Trigonal LuScPt2Bi2 from first principles

The starting structure is that of LuPtSb (F-43m), with Sb replaced by Bi and half of the Lu replaced by Sc in one ordered arrangement.

PBE: plane-wave DFT, gave the structure
PET-OMAD-S: machine-learned potential, relaxed for itself

Computing times, on virtual CPUs of a shared Intel Xeon (Granite Rapids) server
Method | k-points | Work | Runs | Total CPU time
PBE | 4×4×1 or 8×8×8 | 4 cells of 6 to 24 atoms, relaxed, some with phonons and elastic constants | 74 | 12 h
r2SCAN | 4×4×1 or 8×8×8 | 4 cells of 6 to 24 atoms, fixed geometry | 17 | 3.1 h
PET-OMAD-S | n/a | 4 cells of 6 to 24 atoms, relaxed, some with phonons and elastic constants | 70 | 0.3 min
This crystal was computed as one of a series. A total includes any relaxation, mostly from another method's geometry, and further runs for band edges, spin states, other properties or references, whose cells and meshes can differ.

The crystal is trigonal (R3m). Its primitive cell in extended XYZ format, in Å:
6
Lattice="2.3367 4.0473 0 -2.3367 4.0473 0 0 -2.6982 7.6335" pbc="T T T"
Sc 0 0 5.72
Lu 0 5.396 1.91
Pt 0 2.698 6.651
Pt 0 0 2.898
Bi 0 5.396 7.605
Bi 0 2.698 3.841

Property | Method and value
Formation energy (eV/atom) | PBE gives −0.945, PET-OMAD-S gives −0.952
Volume per atom (Å³) | PBE gives 24.06, PET-OMAD-S gives 23.07
Bulk modulus (GPa) | PBE gives 95, PET-OMAD-S gives 100
Shear modulus (GPa) | PBE gives 40, PET-OMAD-S gives 45
Debye temperature from elasticity (K) | PBE gives 213, PET-OMAD-S gives 224
Highest phonon at Γ (cm⁻¹) | PBE gives 207, PET-OMAD-S gives 215

It has no band gap in PBE.

At 0 K, PBE finds no imaginary vibration at the zone centre.